Relaxed structures: Ti3TaC2As2

In Ti3TaC2As2, one C atom in 8 (next to 6 Ti) was replaced by B or N. All runs used one cell of 32 atoms, in which the atoms and the lattice relaxed.

Ti3TaC2As2 (P3m1), relaxed in PBEsol (GPAW):
{"group": "P3m1", "cell": {"a": 3.201, "c": 11.916}, "sites": [["As", "1a", 0, 0, 0.3496], ["As", "1c", "2/3", "1/3", 0.8452], ["C", "1b", "1/3", "2/3", 0.0923], ["C", "1b", "1/3", "2/3", 0.597], ["Ta", "1c", "2/3", "1/3", 0.1916], ["Ti", "1a", 0, 0, 0.6907], ["Ti", "1a", 0, 0, 0.9998], ["Ti", "1c", "2/3", "1/3", 0.5027]]}

B substituting for C (next to 6 Ti) in Ti3TaC2As2 (P3m1), 1 in 8, relaxed in r2SCAN (VASP):
{"group": "P3m1", "cell": {"a": 6.522, "c": 11.843}, "sites": [["As", "1b", "1/3", "2/3", 0.1532], ["As", "1c", "2/3", "1/3", 0.6524], ["As", "3d", 0.167, 0.3339, 0.6517], ["As", "3d", 0.3338, 0.1669, 0.154], ["B", "1a", 0, 0, 0.403], ["C", "1a", 0, 0, 0.9074], ["C", "3d", 0, 0.5, 0.4026], ["C", "3d", 0.5001, 0.0002, 0.9073], ["Ta", "1b", "1/3", "2/3", 0.809], ["Ta", "3d", 0.3324, 0.1662, 0.8084], ["Ti", "1b", "1/3", "2/3", 0.4981], ["Ti", "1c", "2/3", "1/3", 0.0013], ["Ti", "1c", "2/3", "1/3", 0.307], ["Ti", "3d", 0.1663, 0.3326, 0.0018], ["Ti", "3d", 0.1692, 0.3385, 0.3049], ["Ti", "3d", 0.3386, 0.1693, 0.5003]]}

B substituting for C (next to 6 Ti) in Ti3TaC2As2 (P3m1), 1 in 8, relaxed in PBEsol (GPAW):
{"group": "P3m1", "cell": {"a": 6.42, "c": 11.935}, "sites": [["As", "1b", "1/3", "2/3", 0.1535], ["As", "1c", "2/3", "1/3", 0.6516], ["As", "3d", 0.1669, 0.3339, 0.6509], ["As", "3d", 0.3339, 0.1669, 0.1544], ["B", "1a", 0, 0, 0.4032], ["C", "1a", 0, 0, 0.9077], ["C", "3d", 0, 0.5, 0.403], ["C", "3d", 0.5, 0.0001, 0.9076], ["Ta", "1b", "1/3", "2/3", 0.8091], ["Ta", "3d", 0.3325, 0.1662, 0.8087], ["Ti", "1b", "1/3", "2/3", 0.4972], ["Ti", "1c", "2/3", "1/3", 0.3094], ["Ti", "1c", "2/3", "1/3", 0.9994], ["Ti", "3d", 0.1664, 0.3327, 0.9999], ["Ti", "3d", 0.1696, 0.3392, 0.307], ["Ti", "3d", 0.3391, 0.1696, 0.4997]]}

N substituting for C (next to 6 Ti) in Ti3TaC2As2 (P3m1), 1 in 8, relaxed in r2SCAN (VASP):
{"group": "P3m1", "cell": {"a": 6.493, "c": 11.812}, "sites": [["As", "1b", "1/3", "2/3", 0.1556], ["As", "1c", "2/3", "1/3", 0.6502], ["As", "3d", 0.1663, 0.3325, 0.6506], ["As", "3d", 0.3324, 0.1662, 0.1551], ["C", "1a", 0, 0, 0.9073], ["C", "3d", 0.0001, 0.5, 0.4026], ["C", "3d", 0.0001, 0.5001, 0.9075], ["N", "1a", 0, 0, 0.4024], ["Ta", "1b", "1/3", "2/3", 0.8075], ["Ta", "3d", 0.3337, 0.1669, 0.8079], ["Ti", "1b", "1/3", "2/3", 0.4984], ["Ti", "1c", "2/3", "1/3", 0.0025], ["Ti", "1c", "2/3", "1/3", 0.3071], ["Ti", "3d", 0.1668, 0.3336, 0.002], ["Ti", "3d", 0.1668, 0.3336, 0.3083], ["Ti", "3d", 0.3333, 0.1666, 0.4971]]}

N substituting for C (next to 6 Ti) in Ti3TaC2As2 (P3m1), 1 in 8, relaxed in PBEsol (GPAW):
{"group": "P3m1", "cell": {"a": 6.406, "c": 11.851}, "sites": [["As", "1b", "1/3", "2/3", 0.156], ["As", "1c", "2/3", "1/3", 0.6494], ["As", "3d", 0.1663, 0.3326, 0.6499], ["As", "3d", 0.3324, 0.1662, 0.1553], ["C", "1a", 0, 0, 0.908], ["C", "3d", 0, 0.5, 0.4027], ["C", "3d", 0, 0.5, 0.9081], ["N", "1a", 0, 0, 0.4025], ["Ta", "1b", "1/3", "2/3", 0.808], ["Ta", "3d", 0.3337, 0.1668, 0.8084], ["Ti", "1b", "1/3", "2/3", 0.4976], ["Ti", "1c", "2/3", "1/3", 0.0013], ["Ti", "1c", "2/3", "1/3", 0.3083], ["Ti", "3d", 0.1664, 0.3328, 0.3096], ["Ti", "3d", 0.1668, 0.3336, 0.0009], ["Ti", "3d", 0.3325, 0.1663, 0.4963]]}
